Relaxed structures: InGaSb2

One point defect at a time was put into InGaSb2: Ga vacancy (site 1 of 2); Sb vacancy (next to 2 Ga and 2 In); Sb vacancy (next to 4 In). The perfect cell has 24 atoms. Its lattice was held, and the atoms relaxed.

InGaSb2 (P-4m2), relaxed in PBE:
{"group": "P-4m2", "cell": {"a": 4.544, "c": 19.319}, "sites": [["Ga", "1c", 0.5, 0.5, 0.5], ["Ga", "2e", 0, 0, 0.3438], ["In", "1a", 0, 0, 0], ["In", "2f", 0.5, 0.5, 0.1771], ["Sb", "2g", 0, 0.5, 0.2661], ["Sb", "2g", 0, 0.5, 0.5781], ["Sb", "2g", 0, 0.5, 0.9114]]}

A neutral Ga vacancy (site 1 of 2) in InGaSb2 (P-4m2), 24-atom cell, relaxed in PBE:
23
Lattice="-4.5436 4.5436 0 -4.5436 -4.5436 0 -4.5436 0 19.3195" pbc="T T T"
Ga -4.544 0 0.167
Sb -6.918 0 1.513
Sb -2.17 0 1.513
Ga -6.815 -2.272 3.045
Ga -6.815 2.272 3.045
Sb -4.544 -2.244 4.602
Sb -4.544 2.244 4.602
Ga -9.087 0 6.123
Ga -4.544 0 6.176
Sb -6.829 0 7.686
Sb -2.258 0 7.686
In -6.815 -2.272 9.454
In -6.815 2.272 9.454
Sb -9.087 -2.3 11.197
Sb -9.087 2.3 11.197
In -9.087 0 12.912
In -4.544 0 13.008
Sb -11.318 0 14.704
Sb -6.857 0 14.704
In -6.815 -2.272 16.49
In -6.815 2.272 16.49
Sb -9.087 -2.448 18.272
Sb -9.087 2.448 18.272

A neutral Sb vacancy (next to 2 Ga and 2 In) in InGaSb2 (P-4m2), 24-atom cell, relaxed in PBE:
23
Lattice="-4.5436 4.5436 0 -4.5436 -4.5436 0 -4.5436 0 19.3195" pbc="T T T"
Ga -4.521 -0.066 0.227
Ga -4.528 4.461 0.248
Sb -6.772 -0.123 1.766
Sb -2.246 -0.099 1.787
Ga -6.743 -2.391 3.336
Ga -6.77 2.147 3.277
Sb -4.5 2.189 4.839
Sb -4.435 -2.569 4.9
Ga -3.965 -0.18 5.96
Ga -8.782 -0.256 6.684
Sb -2.175 0.167 7.872
In -7.181 -1.561 8.851
In -7.033 2.776 9.947
Sb -5.045 -2.176 10.998
Sb -9.052 -2.252 11.081
In -4.676 0.001 12.848
In -9.219 0.066 12.77
Sb -11.456 -0.013 14.544
Sb -6.953 0.048 14.56
In -6.872 -2.271 16.253
In -6.85 2.28 16.322
Sb -9.1 -2.338 18.044
Sb -9.137 2.218 18.025

A neutral Sb vacancy (next to 4 In) in InGaSb2 (P-4m2), 24-atom cell, relaxed in PBE:
23
Lattice="-4.5436 4.5436 0 -4.5436 -4.5436 0 -4.5436 0 19.3195" pbc="T T T"
Ga -8.887 -0.001 0.04
Ga -4.444 -0.001 0.092
Sb -2.135 -0.001 1.591
Sb -6.699 -0.001 1.657
Ga -6.75 -2.295 3.177
Ga -6.75 2.293 3.177
Sb -4.504 -2.26 4.733
Sb -4.504 2.259 4.733
Ga -9.106 -0.001 6.257
Ga -4.571 -0.001 6.315
Sb -6.899 -0.001 7.837
Sb -2.287 -0.001 7.829
In -6.929 -2.28 9.606
In -6.929 2.278 9.606
Sb -4.688 -1.951 11.394
Sb -4.689 1.949 11.394
In -9.71 -0.001 12.357
In -5.323 -0.001 13.778
Sb -11.521 0 14.535
In -6.48 -2.135 16.051
In -6.48 2.136 16.052
Sb -8.785 -2.239 17.841
Sb -8.786 2.237 17.841
